Relaxed structures: CuTe

Sheets with different numbers of (001) layers were taken from layered CuTe, stacked as in the bulk. Each sheet stands free in vacuum, and its atoms and in-plane lattice relaxed.

CuTe (Pmmn), relaxed in PBE+D3(BJ) (Quantum ESPRESSO):
{"group": "Pmmn", "origin": 2, "cell": {"a": 3.121, "b": 3.98, "c": 6.823}, "sites": [["Cu", "2b", 0.25, 0.75, 0.5442], ["Te", "2a", 0.25, 0.25, 0.7889]]}

A sheet of CuTe (Pmmn), 1 layer, relaxed in PBE+D3(BJ) (Quantum ESPRESSO):
4
Lattice="3.9125 0 0 0 3.1984 0 0 0 16.8948" pbc="T T F"
Te 1.956 1.599 6.474
Cu 0 1.599 8.186
Cu 1.956 0 8.709
Te 0 0 10.42

A sheet of CuTe (Pmmn), 2 layers, relaxed in PBE+D3(BJ) (Quantum ESPRESSO):
8
Lattice="3.9338 0 0 0 3.1827 0 0 0 23.693" pbc="T T F"
Te 1.967 1.591 6.444
Cu 0 1.591 8.149
Cu 1.967 0 8.691
Te 0 0 10.382
Te 1.967 1.591 13.311
Cu 0 1.591 15.002
Cu 1.967 0 15.544
Te 0 0 17.249

A sheet of CuTe (Pmmn), 3 layers, relaxed in PBE+D3(BJ) (Quantum ESPRESSO):
12
Lattice="3.9429 0 0 0 3.1805 0 0 0 30.4912" pbc="T T F"
Te 1.971 1.59 6.428
Cu 0 1.59 8.128
Cu 1.971 0 8.674
Te 0 0 10.362
Te 1.971 1.59 13.282
Cu 0 1.59 14.97
Cu 1.971 0 15.521
Te 0 0 17.21
Te 1.971 1.59 20.129
Cu 0 1.59 21.817
Cu 1.971 0 22.364
Te 0 0 24.063

A sheet of CuTe (Pmmn), 4 layers, relaxed in PBE+D3(BJ) (Quantum ESPRESSO):
16
Lattice="3.9525 0 0 0 3.1802 0 0 0 37.2894" pbc="T T F"
Te 1.976 1.59 6.42
Cu 0 1.59 8.115
Cu 1.976 0 8.666
Te 0 0 10.35
Te 1.976 1.59 13.272
Cu 0 1.59 14.957
Cu 1.976 0 15.511
Te 0 0 17.195
Te 1.976 1.59 20.095
Cu 0 1.59 21.779
Cu 1.976 0 22.332
Te 0 0 24.018
Te 1.976 1.59 26.94
Cu 0 1.59 28.624
Cu 1.976 0 29.174
Te 0 0 30.87
